Relaxed structures: V3P

In V3P, every V atom was replaced by Ti, Mo or W. Each began in the structure of V3P, and the atoms and the lattice relaxed within its symmetry.

V3P (Pm-3n), relaxed in optB88-vdW (VASP):
{"group": "Pm-3n", "cell": {"a": 4.626}, "sites": [["P", "2a", 0, 0, 0], ["V", "6c", 0, 0.5, 0.25]]}

V3P (Pm-3n), relaxed in TM (VASP):
{"group": "Pm-3n", "cell": {"a": 4.599}, "sites": [["P", "2a", 0, 0, 0], ["V", "6c", 0, 0.5, 0.25]]}

V3P (Pm-3n), relaxed in LDA (CP2K):
{"group": "Pm-3n", "cell": {"a": 4.533}, "sites": [["P", "2a", 0, 0, 0], ["V", "6c", 0, 0.5, 0.25]]}

Ti3P (Pm-3n), relaxed in r2SCAN (our DFT code):
{"group": "Pm-3n", "cell": {"a": 4.905}, "sites": [["P", "2a", 0, 0, 0], ["Ti", "6c", 0, 0.5, 0.25]]}

Ti3P (Pm-3n), relaxed in PBEsol (our DFT code):
{"group": "Pm-3n", "cell": {"a": 4.855}, "sites": [["P", "2a", 0, 0, 0], ["Ti", "6c", 0, 0.5, 0.25]]}

Ti3P (Pm-3n), relaxed in optB88-vdW (VASP):
{"group": "Pm-3n", "cell": {"a": 4.91}, "sites": [["P", "2a", 0, 0, 0], ["Ti", "6c", 0, 0.5, 0.25]]}

Ti3P (Pm-3n), relaxed in r2SCAN+SOC (our DFT code):
{"group": "Pm-3n", "cell": {"a": 4.904}, "sites": [["P", "2a", 0, 0, 0], ["Ti", "6c", 0, 0.5, 0.25]]}

Ti3P (Pm-3n), relaxed in TM (VASP):
{"group": "Pm-3n", "cell": {"a": 4.889}, "sites": [["P", "2a", 0, 0, 0], ["Ti", "6c", 0, 0.5, 0.25]]}

Ti3P (Pm-3n), relaxed in HSE06 (our DFT code):
{"group": "Pm-3n", "cell": {"a": 4.89}, "sites": [["P", "2a", 0, 0, 0], ["Ti", "6c", 0, 0.5, 0.25]]}

Mo3P (Pm-3n), relaxed in PBEsol (our DFT code):
{"group": "Pm-3n", "cell": {"a": 4.825}, "sites": [["Mo", "6c", 0, 0.5, 0.25], ["P", "2a", 0, 0, 0]]}

Mo3P (Pm-3n), relaxed in optB88-vdW (VASP):
{"group": "Pm-3n", "cell": {"a": 4.884}, "sites": [["Mo", "6c", 0, 0.5, 0.25], ["P", "2a", 0, 0, 0]]}

Mo3P (Pm-3n), relaxed in r2SCAN+SOC (our DFT code):
{"group": "Pm-3n", "cell": {"a": 4.85}, "sites": [["Mo", "6c", 0, 0.5, 0.25], ["P", "2a", 0, 0, 0]]}

Mo3P (Pm-3n), relaxed in TM (VASP):
{"group": "Pm-3n", "cell": {"a": 4.844}, "sites": [["Mo", "6c", 0, 0.5, 0.25], ["P", "2a", 0, 0, 0]]}

Mo3P (Pm-3n), relaxed in HSE06 (our DFT code):
{"group": "Pm-3n", "cell": {"a": 4.821}, "sites": [["Mo", "6c", 0, 0.5, 0.25], ["P", "2a", 0, 0, 0]]}

Mo3P (Pm-3n), relaxed in LDA (CP2K):
{"group": "Pm-3n", "cell": {"a": 4.807}, "sites": [["Mo", "6c", 0, 0.5, 0.25], ["P", "2a", 0, 0, 0]]}

W3P (Pm-3n), relaxed in r2SCAN (our DFT code):
{"group": "Pm-3n", "cell": {"a": 4.894}, "sites": [["P", "2a", 0, 0, 0], ["W", "6c", 0, 0.5, 0.25]]}

W3P (Pm-3n), relaxed in PBEsol (our DFT code):
{"group": "Pm-3n", "cell": {"a": 4.879}, "sites": [["P", "2a", 0, 0, 0], ["W", "6c", 0, 0.5, 0.25]]}

W3P (Pm-3n), relaxed in optB88-vdW (VASP):
{"group": "Pm-3n", "cell": {"a": 4.926}, "sites": [["P", "2a", 0, 0, 0], ["W", "6c", 0, 0.5, 0.25]]}

W3P (Pm-3n), relaxed in r2SCAN+SOC (our DFT code):
{"group": "Pm-3n", "cell": {"a": 4.895}, "sites": [["P", "2a", 0, 0, 0], ["W", "6c", 0, 0.5, 0.25]]}

W3P (Pm-3n), relaxed in TM (VASP):
{"group": "Pm-3n", "cell": {"a": 4.892}, "sites": [["P", "2a", 0, 0, 0], ["W", "6c", 0, 0.5, 0.25]]}

W3P (Pm-3n), relaxed in HSE06 (our DFT code):
{"group": "Pm-3n", "cell": {"a": 4.881}, "sites": [["P", "2a", 0, 0, 0], ["W", "6c", 0, 0.5, 0.25]]}

Mo3P (Pm-3n), held on the lattice of V3P, relaxed in r2SCAN (our DFT code):
{"group": "Pm-3n", "cell": {"a": 4.599}, "sites": [["Mo", "6c", 0, 0.5, 0.25], ["P", "2a", 0, 0, 0]]}

Mo3P (Pm-3n), held on the lattice of V3P, relaxed in PBEsol (our DFT code):
{"group": "Pm-3n", "cell": {"a": 4.569}, "sites": [["Mo", "6c", 0, 0.5, 0.25], ["P", "2a", 0, 0, 0]]}

Mo3P (Pm-3n), held on the lattice of V3P, relaxed in optB88-vdW (VASP):
{"group": "Pm-3n", "cell": {"a": 4.625}, "sites": [["Mo", "6c", 0, 0.5, 0.25], ["P", "2a", 0, 0, 0]]}

Mo3P (Pm-3n), held on the lattice of V3P, relaxed in r2SCAN+SOC (our DFT code):
{"group": "Pm-3n", "cell": {"a": 4.599}, "sites": [["Mo", "6c", 0, 0.5, 0.25], ["P", "2a", 0, 0, 0]]}

Mo3P (Pm-3n), held on the lattice of V3P, relaxed in TM (VASP):
{"group": "Pm-3n", "cell": {"a": 4.599}, "sites": [["Mo", "6c", 0, 0.5, 0.25], ["P", "2a", 0, 0, 0]]}

Mo3P (Pm-3n), held on the lattice of V3P, relaxed in HSE06 (our DFT code):
{"group": "Pm-3n", "cell": {"a": 4.578}, "sites": [["Mo", "6c", 0, 0.5, 0.25], ["P", "2a", 0, 0, 0]]}
